Relaxed structures: MgGeN2

In MgGeN2, one Ge atom in 8 was replaced by Si, Sn or Bi. All runs used one cell of 32 atoms, in which the atoms and the lattice relaxed.

Si substituting for Ge in MgGeN2 (Pna21), 1 in 8, relaxed in HSE06:
32
Lattice="-5.4584 -0.0021 -5.1385 5.4613 0.0013 -5.1414 -0.0035 -6.5767 5.1395" pbc="T T T"
Mg -0.451 -0.824 -7.684
N -0.277 -3.913 -5.797
N 2.09 -2.326 -5.584
N -0.506 -1.028 -5.576
Mg 0.462 -5.76 -5.152
Si 0.401 -2.465 -5.09
Ge -2.31 -0.851 -5.099
Ge 3.115 -0.833 -5.101
N -5.134 -2.587 -3.262
N 0.319 -2.607 -3.342
N 3.066 -0.696 -3.251
N -2.406 -0.709 -3.25
N 0.548 -5.638 -3.052
N -2.188 -4.228 -3.049
N 3.287 -4.232 -3.041
Ge -0.399 -4.113 -2.551
Mg 2.253 -2.476 -2.6
Mg -0.455 -0.828 -2.598
Ge -3.124 -5.749 -2.522
Ge 2.332 -5.749 -2.529
Mg -3.208 -2.475 -2.544
N -3.034 -5.886 -0.672
N 2.408 -5.866 -0.677
N -0.334 -3.984 -0.698
N 2.174 -2.339 -0.506
N -0.567 -0.955 -0.502
Mg 0.456 -5.773 0.004
Mg -2.285 -4.086 0.003
Mg 3.206 -4.08 -0.005
Ge 0.397 -2.459 0.031
N 0.548 -5.624 2.108
Ge -0.394 -4.101 2.629

Si substituting for Ge in MgGeN2 (Pna21), 1 in 8, relaxed in PBEsol:
32
Lattice="-5.4715 -0.0001 -5.1534 5.4698 0.0046 -5.1516 -0.002 -6.6093 5.1554" pbc="T T T"
Mg -0.454 -0.823 -7.699
N -0.279 -3.933 -5.805
N 2.096 -2.336 -5.597
N -0.5 -1.027 -5.591
Mg 0.456 -5.785 -5.162
Si 0.4 -2.476 -5.103
Ge -2.313 -0.851 -5.111
Ge 3.119 -0.831 -5.11
N -5.144 -2.593 -3.266
N 0.32 -2.614 -3.346
N -2.41 -0.716 -3.251
N 3.072 -0.704 -3.248
N 0.54 -5.667 -3.06
N -2.201 -4.241 -3.06
N 3.286 -4.246 -3.051
Ge -0.404 -4.129 -2.557
Mg 2.257 -2.487 -2.603
Mg -0.454 -0.831 -2.604
Ge -3.135 -5.773 -2.53
Ge 2.333 -5.773 -2.534
Mg -3.213 -2.485 -2.548
N -3.042 -5.911 -0.67
N 2.412 -5.886 -0.673
N -0.336 -4.007 -0.694
N 2.185 -2.352 -0.509
N -0.563 -0.956 -0.507
Mg 0.453 -5.799 0.006
Mg -2.293 -4.104 0.002
Mg 3.212 -4.097 -0.002
Ge 0.4 -2.471 0.032
N 0.541 -5.655 2.111
Ge -0.396 -4.12 2.637

Si substituting for Ge in MgGeN2 (Pna21), 1 in 8, relaxed in r2SCAN:
32
Lattice="-5.4667 -0.0009 -5.146 5.4674 0.0029 -5.1468 -0.0026 -6.5908 5.1476" pbc="T T T"
Mg -0.454 -0.823 -7.692
N -0.279 -3.922 -5.8
N 2.096 -2.331 -5.592
N -0.502 -1.027 -5.584
Mg 0.46 -5.771 -5.158
Si 0.403 -2.47 -5.097
Ge -2.311 -0.85 -5.104
Ge 3.119 -0.831 -5.106
N -5.139 -2.588 -3.263
N 0.321 -2.609 -3.345
N -2.407 -0.713 -3.249
N 3.071 -0.7 -3.248
N 0.542 -5.65 -3.058
N -2.196 -4.233 -3.056
N 3.286 -4.238 -3.047
Ge -0.403 -4.118 -2.554
Mg 2.255 -2.481 -2.602
Mg -0.455 -0.829 -2.602
Ge -3.132 -5.76 -2.526
Ge 2.332 -5.76 -2.531
Mg -3.212 -2.479 -2.546
N -3.04 -5.896 -0.67
N 2.409 -5.873 -0.674
N -0.336 -3.995 -0.695
N 2.182 -2.345 -0.509
N -0.564 -0.956 -0.506
Mg 0.455 -5.784 0.005
Mg -2.288 -4.094 0.003
Mg 3.211 -4.088 -0.004
Ge 0.4 -2.464 0.032
N 0.543 -5.637 2.109
Ge -0.396 -4.108 2.634

Sn substituting for Ge in MgGeN2 (Pna21), 1 in 8, relaxed in HSE06:
32
Lattice="-5.5459 0.0038 -5.2022 5.5458 -0.0029 -5.2021 0.0041 -6.6315 5.2027" pbc="T T T"
Mg -0.491 -0.794 -7.851
N -0.414 -4.14 -5.947
N 2.37 -2.37 -5.757
N -0.644 -0.831 -5.765
Mg 0.472 -5.814 -5.183
Sn 0.418 -2.47 -5.182
Ge -2.398 -0.786 -5.17
Ge 3.219 -0.831 -5.168
N -5.213 -2.621 -3.27
N -2.433 -0.682 -3.307
N 3.084 -0.712 -3.308
N 0.569 -5.653 -3.082
N -2.191 -4.292 -3.086
N 3.32 -4.279 -3.107
N 0.337 -2.595 -3.147
Mg -3.209 -2.499 -2.65
Ge -3.189 -5.799 -2.57
Ge 2.363 -5.797 -2.563
Ge -0.406 -4.156 -2.511
Mg 2.32 -2.499 -2.549
Mg -0.48 -0.797 -2.547
N 2.433 -5.954 -0.703
N -3.148 -5.902 -0.708
N -0.312 -4.027 -0.655
N 2.223 -2.357 -0.441
N -0.525 -0.944 -0.441
Mg 0.479 -5.806 -0.008
Mg -2.269 -4.15 -0.006
Mg 3.221 -4.173 0.007
Ge 0.417 -2.483 0.061
N 0.569 -5.687 2.082
Ge -0.426 -4.187 2.608

Sn substituting for Ge in MgGeN2 (Pna21), 1 in 8, relaxed in PBEsol:
32
Lattice="-5.5535 0.0032 -5.2149 5.5537 -0.0027 -5.215 0.0034 -6.6551 5.2152" pbc="T T T"
Mg -0.49 -0.798 -7.872
N -0.417 -4.16 -5.96
N 2.379 -2.383 -5.777
N -0.644 -0.829 -5.785
Mg 0.472 -5.836 -5.195
Sn 0.418 -2.478 -5.194
Ge -2.401 -0.791 -5.182
Ge 3.223 -0.835 -5.18
N -5.221 -2.628 -3.276
N -2.438 -0.688 -3.31
N 3.087 -0.718 -3.312
N 0.567 -5.679 -3.094
N -2.197 -4.305 -3.098
N 3.322 -4.289 -3.118
N 0.337 -2.601 -3.149
Mg -3.213 -2.509 -2.658
Ge -3.194 -5.819 -2.577
Ge 2.367 -5.816 -2.569
Mg 2.325 -2.509 -2.554
Mg -0.48 -0.798 -2.553
Ge -0.406 -4.172 -2.518
N 2.436 -5.973 -0.701
N -3.152 -5.921 -0.706
N -0.313 -4.045 -0.654
N 2.228 -2.369 -0.445
N -0.522 -0.943 -0.445
Mg 0.479 -5.828 -0.007
Mg -2.274 -4.166 -0.005
Mg 3.222 -4.186 0.007
Ge 0.417 -2.491 0.06
N 0.566 -5.712 2.084
Ge -0.426 -4.202 2.614

Sn substituting for Ge in MgGeN2 (Pna21), 1 in 8, relaxed in r2SCAN:
32
Lattice="-5.5505 0.0013 -5.2091 5.5507 -0.0029 -5.2093 0.0024 -6.6393 5.2082" pbc="T T T"
Mg -0.493 -0.797 -7.863
N -0.417 -4.15 -5.956
N 2.374 -2.376 -5.769
N -0.644 -0.829 -5.778
Mg 0.472 -5.824 -5.191
Sn 0.418 -2.474 -5.19
Ge -2.399 -0.791 -5.176
Ge 3.222 -0.834 -5.175
N -5.217 -2.624 -3.273
N -2.435 -0.685 -3.309
N 3.085 -0.714 -3.31
N 0.568 -5.665 -3.091
N -2.195 -4.298 -3.094
N 3.321 -4.282 -3.114
N 0.337 -2.597 -3.148
Mg -3.212 -2.504 -2.656
Ge -3.194 -5.807 -2.574
Ge 2.363 -5.804 -2.566
Mg 2.322 -2.503 -2.551
Ge -0.407 -4.163 -2.516
Mg -0.481 -0.798 -2.55
N 2.433 -5.961 -0.702
N -3.152 -5.91 -0.707
N -0.314 -4.034 -0.656
N 2.224 -2.362 -0.443
N -0.523 -0.942 -0.444
Mg 0.479 -5.814 -0.009
Mg -2.271 -4.157 -0.006
Mg 3.222 -4.177 0.006
Ge 0.416 -2.487 0.062
N 0.566 -5.697 2.08
Ge -0.426 -4.192 2.61

Bi substituting for Ge in MgGeN2 (Pna21), 1 in 8, spin-polarized, relaxed in HSE06:
32
Lattice="-5.5953 0.0246 -5.2222 5.6089 -0.0002 -5.2366 0.0081 -6.6529 5.2449" pbc="T T T"
Mg -0.51 -0.765 -7.944
N -0.448 -4.172 -5.988
N 2.588 -2.4 -5.873
N -0.748 -0.701 -5.878
Mg 0.494 -5.792 -5.179
Bi 0.472 -2.406 -5.217
Ge 3.292 -0.83 -5.206
Ge -2.457 -0.741 -5.2
N -5.253 -2.617 -3.262
N -2.449 -0.653 -3.334
N 3.087 -0.727 -3.346
N 0.6 -5.647 -3.082
N -2.186 -4.323 -3.098
N 3.362 -4.283 -3.113
N 0.331 -2.593 -3.042
Mg -3.204 -2.502 -2.71
Ge -3.223 -5.805 -2.574
Ge 2.396 -5.803 -2.564
Ge -0.408 -4.178 -2.478
Mg 2.349 -2.507 -2.519
Mg -0.498 -0.778 -2.511
N 2.463 -5.991 -0.702
N -3.219 -5.889 -0.706
N -0.295 -4.048 -0.621
N 2.24 -2.368 -0.405
N -0.499 -0.924 -0.391
Mg 0.501 -5.816 0.005
Mg -2.251 -4.188 0.014
Mg 3.251 -4.202 0.017
Ge 0.424 -2.491 0.079
N 0.578 -5.709 2.096
Ge -0.433 -4.211 2.617

Bi substituting for Ge in MgGeN2 (Pna21), 1 in 8, spin-polarized, relaxed in PBEsol:
32
Lattice="-5.6003 0.0173 -5.2427 5.6098 -0.0005 -5.2529 0.006 -6.6782 5.2585" pbc="T T T"
Mg -0.507 -0.776 -7.973
N -0.467 -4.221 -6.023
N 2.573 -2.405 -5.895
N -0.736 -0.706 -5.903
Mg 0.489 -5.825 -5.198
Bi 0.457 -2.44 -5.232
Ge 3.288 -0.832 -5.222
Ge -2.454 -0.749 -5.218
N 3.09 -0.733 -3.353
N -5.259 -2.633 -3.277
N -2.451 -0.661 -3.344
N 0.59 -5.675 -3.101
N -2.195 -4.337 -3.114
N 3.352 -4.296 -3.138
N 0.334 -2.597 -3.034
Mg -3.21 -2.514 -2.722
Ge -3.227 -5.834 -2.59
Ge 2.394 -5.826 -2.578
Ge -0.411 -4.196 -2.487
Mg 2.356 -2.517 -2.526
Mg -0.498 -0.778 -2.517
N 2.458 -6.01 -0.706
N -3.219 -5.913 -0.713
N -0.297 -4.07 -0.62
N 2.25 -2.379 -0.408
N -0.496 -0.925 -0.396
Mg 0.499 -5.844 0.002
Mg -2.262 -4.201 0.007
Mg 3.242 -4.219 0.019
Ge 0.424 -2.501 0.075
N 0.575 -5.74 2.091
Ge -0.437 -4.232 2.613

Bi substituting for Ge in MgGeN2 (Pna21), 1 in 8, spin-polarized, relaxed in r2SCAN:
32
Lattice="-5.599 0.0215 -5.2352 5.6112 0.0006 -5.2481 0.0065 -6.6621 5.2557" pbc="T T T"
Mg -0.511 -0.768 -7.965
N -0.46 -4.198 -6.01
N 2.59 -2.399 -5.893
N -0.747 -0.696 -5.899
Mg 0.493 -5.804 -5.19
Bi 0.466 -2.42 -5.226
Ge 3.293 -0.829 -5.217
Ge -2.456 -0.742 -5.212
N 3.089 -0.73 -3.353
N -5.257 -2.623 -3.27
N -2.449 -0.655 -3.342
N 0.595 -5.658 -3.093
N -2.19 -4.328 -3.108
N 3.357 -4.285 -3.128
N 0.332 -2.593 -3.029
Mg -3.208 -2.506 -2.719
Ge -3.227 -5.816 -2.582
Ge 2.395 -5.81 -2.571
Ge -0.41 -4.184 -2.481
Mg 2.351 -2.51 -2.521
Mg -0.499 -0.777 -2.513
N 2.46 -5.996 -0.704
N -3.222 -5.896 -0.71
N -0.297 -4.057 -0.619
N 2.246 -2.372 -0.405
N -0.496 -0.923 -0.392
Mg 0.5 -5.826 0.004
Mg -2.256 -4.192 0.011
Mg 3.249 -4.209 0.018
Ge 0.425 -2.496 0.08
N 0.576 -5.723 2.093
Ge -0.436 -4.22 2.618
